Computed properties of La2Mn4RhB4 (Fmmm)

La2Mn4RhB4 was derived from La2Co5B4 (Fmmm) by replacing Co by Mn, then replacing 20% of the Mn by Rh in an ordered pattern.

VASP relaxed the cell in r2SCAN, with PBE PAW potentials (B, Mn_pv, Rh_pv, La), a 520 eV cutoff, Gaussian smearing of 0.1 eV. A copy was also relaxed with PBEsol (VASP) and the machine-learned potential MACE-MPA-0.

Computing times, on virtual CPUs of a shared AMD EPYC server
Method | k-points | One run
r2SCAN (VASP) | 7×7×7 | not given
r2SCAN (GPAW) | 7×7×7 | 38 min on 8 CPUs
PBEsol (VASP) | 7×7×7 | not given
MACE-MPA-0 | n/a | under 1 s on 1 CPU
PBEsol+DMFT (w2dynamics) | 8×8×8 | not given
One run is the wall time to compute the 11-atom cell from scratch, at fixed geometry with those k-points, plus any analysis of its bands, orbitals and charges, which differs between methods. DMFT's k-points and times are for primitive cells, which can have fewer atoms, and one run covers its bands and all the iterations of its loop.

r2SCAN tends to overstate a metal's moments. The formation energy's elemental references include antiferromagnetic fcc Mn. The spins were started parallel, and another order may lie lower.

Formation energy (eV/atom): r2SCAN gives −0.340, PBEsol gives −0.363, MACE-MPA-0 gives −0.327
Spin moment per atom (μB): r2SCAN gives 0.66, PBEsol gives 0.52
Volume per atom (Å³): r2SCAN gives 13.48, PBEsol gives 12.91, MACE-MPA-0 gives 13.36
Bulk modulus (GPa): MACE-MPA-0 gives 124

It has no band gap in r2SCAN, and the states at the Fermi level are mainly Mn d. Dynamical mean-field theory (PBEsol+DMFT in w2dynamics; U = 6 eV and J = 0.76 eV on Mn d; U = 4.5 eV and J = 0.67 eV on Rh d; no 4f states) describes the paramagnet at 600 K. Such results depend on U and J. The paramagnet is a bad metal, in which d electrons of Mn scatter too strongly to form quasiparticles, so it has no mass enhancement. It has unscreened d moments of up to 2.2 μB.

At 0 K, MACE-MPA-0 finds no imaginary vibration in a supercell of 44 atoms. Its r2SCAN energy of mixing from La2Mn5B4 and La2Rh5B4 in the Fmmm structure is −8 meV/atom.

data_La2Mn4RhB4
_symmetry_space_group_name_H-M 'Fmmm'
_symmetry_Int_Tables_number 69
_cell_length_a 5.283
_cell_length_b 10.011
_cell_length_c 11.215
_cell_angle_alpha 90
_cell_angle_beta 90
_cell_angle_gamma 90
loop_
_atom_site_label
_atom_site_fract_x
_atom_site_fract_y
_atom_site_fract_z
B1 0 0.1669 0.1325
Rh1 0 0 0
Mn1 0.25 0.25 0
Mn2 0.25 0.25 0.25
La1 0 0 0.3541